Relaxed structures: Hf3Ta2NbC6

One point defect at a time was put into Hf3Ta2NbC6: C vacancy (next to 3 Hf, 2 Nb and 1 Ta); Hf vacancy (site 1 of 2); C interstitial. The perfect cell has 24 atoms. Its lattice was held, and the atoms relaxed.

Hf3Ta2NbC6 (P-1), relaxed in r2SCAN+rVV10:
{"group": "P-1", "cell": {"a": 3.205, "b": 5.57, "c": 8.483, "alpha": 109.03, "beta": 100.89, "gamma": 90.0}, "sites": [["C", "2i", 0.0835, 0.7431, 0.167], ["C", "2i", 0.2512, 0.2604, 0.5026], ["C", "2i", 0.415, 0.7415, 0.83], ["Hf", "1a", 0, 0, 0], ["Hf", "2i", 0.3335, 0.9999, 0.6669], ["Nb", "1e", 0.5, 0.5, 0], ["Ta", "2i", 0.1657, 0.5, 0.3317]]}

A neutral C vacancy (next to 3 Hf, 2 Nb and 1 Ta) in Hf3Ta2NbC6 (P-1), 24-atom cell, relaxed in r2SCAN:
23
Lattice="0 6.4234 0 1.8539 -3.2117 -5.2637 -8.3424 -1.6059 0.0001" pbc="T T T"
Hf -3.687 -3.236 -5.235
Hf -3.697 0.026 -5.237
Hf 1.808 -0.002 -5.234
Hf -6.48 1.606 -5.248
C -5.551 -3.214 -3.894
C -2.778 -1.609 -3.893
C -5.551 0.003 -3.895
C 0.023 -0.004 -3.909
C -2.818 1.608 -3.918
C -0.008 3.216 -3.9
Nb 0.887 -1.548 -2.666
Nb 0.899 1.542 -2.662
Ta -4.558 1.608 -2.669
Ta -4.663 -1.607 -2.636
Ta -1.849 -0.01 -2.624
Ta -1.819 3.225 -2.624
C -3.712 0.002 -1.367
C -0.933 1.609 -1.357
C -3.717 3.205 -1.376
C -0.938 4.817 -1.357
C -6.472 -1.605 -1.347
Hf -2.793 1.602 -0.012
Hf -2.781 4.824 -0.012

A neutral C vacancy (next to 3 Hf, 2 Nb and 1 Ta) in Hf3Ta2NbC6 (P-1), 24-atom cell, relaxed in PBEsol:
23
Lattice="0 6.3826 0 1.8428 -3.1913 -5.2314 -8.291 -1.5956 0.0005" pbc="T T T"
Hf -3.663 -3.216 -5.202
Hf -3.673 0.025 -5.205
Hf 1.799 -0.001 -5.203
Hf -6.441 1.596 -5.217
C -5.52 -3.194 -3.87
C -2.763 -1.598 -3.871
C -5.52 0.003 -3.871
C 0.024 -0.003 -3.884
C -2.799 1.598 -3.894
C -0.003 3.195 -3.873
Nb 0.881 -1.539 -2.65
Ta -4.533 1.597 -2.651
Ta -4.632 -1.597 -2.618
Ta -1.838 -0.008 -2.609
Nb 0.891 1.535 -2.647
Ta -1.809 3.203 -2.607
C -3.69 0.002 -1.357
C -3.694 3.185 -1.365
C -6.437 -1.595 -1.341
C -0.923 1.598 -1.35
C -0.927 4.787 -1.348
Hf -2.777 1.592 -0.011
Hf -2.764 4.792 -0.011

A neutral C vacancy (next to 3 Hf, 2 Nb and 1 Ta) in Hf3Ta2NbC6 (P-1), 24-atom cell, relaxed in r2SCAN+rVV10:
23
Lattice="0 6.4105 0 1.8505 -3.2052 -5.2536 -8.3297 -1.6026 -0.0009" pbc="T T T"
Hf -3.683 -3.228 -5.227
Hf -3.692 0.024 -5.229
Hf 1.807 -0.001 -5.226
Hf -6.471 1.603 -5.24
C -5.543 -3.208 -3.888
C -2.774 -1.606 -3.886
C -5.543 0.003 -3.889
C 0.023 -0.004 -3.902
C -2.815 1.605 -3.911
C -0.009 3.21 -3.894
Nb 0.887 -1.548 -2.659
Nb 0.898 1.543 -2.655
Ta -4.554 1.604 -2.663
Ta -4.655 -1.604 -2.631
Ta -1.846 -0.009 -2.62
Ta -1.819 3.218 -2.619
C -3.707 0.002 -1.365
C -0.932 1.605 -1.354
C -3.711 3.199 -1.373
C -0.936 4.808 -1.353
C -6.463 -1.602 -1.345
Hf -2.789 1.599 -0.011
Hf -2.777 4.814 -0.011

A neutral Hf vacancy (site 1 of 2) in Hf3Ta2NbC6 (P-1), 24-atom cell, relaxed in r2SCAN:
23
Lattice="0 6.4234 0 1.8539 -3.2117 -5.2637 -8.3424 -1.6059 0.0001" pbc="T T T"
Hf -0.882 -1.626 -5.263
Hf -0.876 1.629 -5.253
C -2.775 -1.604 -3.911
C 0.006 0.001 -3.91
C -2.798 1.603 -3.907
C -0.061 3.21 -3.856
C -5.532 -3.18 -3.846
C -5.525 -0.031 -3.846
Ta -4.692 1.606 -2.688
Ta -4.622 -1.606 -2.617
Nb 0.927 -1.606 -2.632
Ta -1.796 -0.001 -2.576
Nb 0.927 1.606 -2.632
Ta -1.866 3.212 -2.647
C -6.427 -1.605 -1.407
C -3.69 0.002 -1.357
C -6.494 1.605 -1.353
C -0.963 1.637 -1.418
C -3.713 3.21 -1.353
C -0.956 4.786 -1.418
Hf -5.612 -0.023 -0.011
Hf -5.607 3.232 -0.001
Hf 0 3.212 0

A neutral Hf vacancy (site 1 of 2) in Hf3Ta2NbC6 (P-1), 24-atom cell, relaxed in PBEsol:
23
Lattice="0 6.3826 0 1.8428 -3.1913 -5.2314 -8.291 -1.5956 0.0005" pbc="T T T"
Hf -0.877 -1.614 -5.229
Hf -0.873 1.617 -5.221
C -2.759 -1.593 -3.886
C 0.004 0.001 -3.886
C -2.774 1.593 -3.881
C -5.508 -3.166 -3.83
C -5.501 -0.024 -3.831
C -0.045 3.191 -3.838
Ta -4.658 1.595 -2.662
Ta -4.591 -1.595 -2.601
Nb 0.921 -1.596 -2.616
Ta -1.79 0.001 -2.569
Nb 0.921 1.596 -2.616
Ta -1.857 3.19 -2.63
C -6.403 -1.595 -1.392
C -3.674 0.002 -1.35
C -0.947 1.62 -1.4
C -0.94 4.762 -1.401
C -6.453 1.595 -1.345
C -3.689 3.189 -1.345
Hf -5.575 -0.022 -0.01
Hf -5.571 3.209 -0.002
Hf 0 3.191 0

A neutral Hf vacancy (site 1 of 2) in Hf3Ta2NbC6 (P-1), 24-atom cell, relaxed in r2SCAN+rVV10:
23
Lattice="0 6.4105 0 1.8505 -3.2052 -5.2536 -8.3297 -1.6026 -0.0009" pbc="T T T"
Hf -0.881 -1.622 -5.253
Hf -0.876 1.626 -5.243
C -2.771 -1.6 -3.904
C 0.005 0.001 -3.904
C -2.793 1.6 -3.899
C -0.058 3.204 -3.851
C -5.527 -3.176 -3.842
C -5.519 -0.03 -3.842
Ta -4.684 1.603 -2.682
Ta -4.616 -1.602 -2.613
Nb 0.925 -1.603 -2.627
Ta -1.795 0 -2.573
Nb 0.925 1.603 -2.627
Ta -1.864 3.205 -2.642
C -6.421 -1.601 -1.403
C -3.686 0.002 -1.355
C -6.484 1.602 -1.351
C -0.96 1.632 -1.412
C -3.708 3.203 -1.351
C -0.953 4.778 -1.412
Hf -5.603 -0.023 -0.011
Hf -5.598 3.225 -0.001
Hf 0 3.205 0

A neutral C interstitial in Hf3Ta2NbC6 (P-1), 24-atom cell, relaxed in r2SCAN:
25
Lattice="0 6.4234 0 1.8539 -3.2117 -5.2637 -8.3424 -1.6059 0.0001" pbc="T T T"
C -5.539 -3.18 -3.993
C -2.792 -1.62 -3.953
C -5.539 -0.026 -3.992
C 0.015 0.002 -4.008
C -2.786 1.621 -3.948
C 0.003 3.214 -3.908
Nb -7.295 -3.063 -2.738
Ta -4.637 -1.594 -2.701
Nb -7.3 -0.151 -2.737
Ta -4.677 1.586 -2.663
Ta -2.064 3.205 -2.694
Ta -1.844 0.001 -2.603
C -0.009 3.214 -2.499
C -6.436 -1.61 -1.398
C -3.716 0.002 -1.418
C -1.032 1.479 -1.356
C -6.323 1.608 -1.389
C -3.741 3.211 -1.397
C -1.03 4.945 -1.353
Hf 0.013 3.212 -0.251
Hf -8.314 -1.605 -0.075
Hf -5.57 0.002 -0.077
Hf -2.797 4.792 -0.052
Hf -2.8 1.631 -0.041
Hf -5.564 3.21 -0.038

A neutral C interstitial in Hf3Ta2NbC6 (P-1), 24-atom cell, relaxed in PBEsol:
25
Lattice="0 6.3826 0 1.8428 -3.1913 -5.2314 -8.291 -1.5956 0.0005" pbc="T T T"
C -5.504 -3.161 -3.969
C -5.507 -0.024 -3.967
C 0.015 0.001 -3.983
C -2.776 -1.605 -3.937
C -2.772 1.604 -3.931
C -0.002 3.193 -3.856
Nb -7.247 -3.04 -2.714
Ta -4.605 -1.583 -2.679
Nb -7.254 -0.152 -2.713
Ta -4.647 1.578 -2.657
Ta -2.058 3.185 -2.681
Ta -1.825 0 -2.615
C -0.011 3.196 -2.441
C -6.397 -1.599 -1.383
C -3.69 0.003 -1.411
C -1.009 1.486 -1.366
C -6.312 1.597 -1.395
C -3.724 3.19 -1.387
C -1.006 4.895 -1.364
Hf 0.013 3.192 -0.209
Hf -8.263 -1.595 -0.071
Hf -5.535 0.004 -0.079
Hf -2.779 4.764 -0.058
Hf -2.783 1.617 -0.049
Hf -5.531 3.189 -0.042

A neutral C interstitial in Hf3Ta2NbC6 (P-1), 24-atom cell, relaxed in r2SCAN+rVV10:
25
Lattice="0 6.4105 0 1.8505 -3.2052 -5.2536 -8.3297 -1.6026 -0.0009" pbc="T T T"
C -5.531 -3.173 -3.986
C -5.532 -0.026 -3.986
C 0.014 0.002 -4
C -2.788 -1.616 -3.947
C -2.782 1.616 -3.942
C 0.001 3.207 -3.9
Nb -7.285 -3.058 -2.733
Ta -4.63 -1.591 -2.695
Nb -7.291 -0.15 -2.731
Ta -4.67 1.583 -2.661
Ta -2.061 3.199 -2.688
Ta -1.84 0.001 -2.604
C -0.011 3.208 -2.49
C -6.426 -1.607 -1.394
C -3.711 0.002 -1.416
C -1.029 1.478 -1.355
C -6.316 1.605 -1.388
C -3.736 3.205 -1.394
C -1.027 4.933 -1.352
Hf 0.013 3.206 -0.244
Hf -8.302 -1.602 -0.075
Hf -5.561 0.002 -0.077
Hf -2.793 4.783 -0.054
Hf -2.796 1.627 -0.042
Hf -5.556 3.204 -0.039
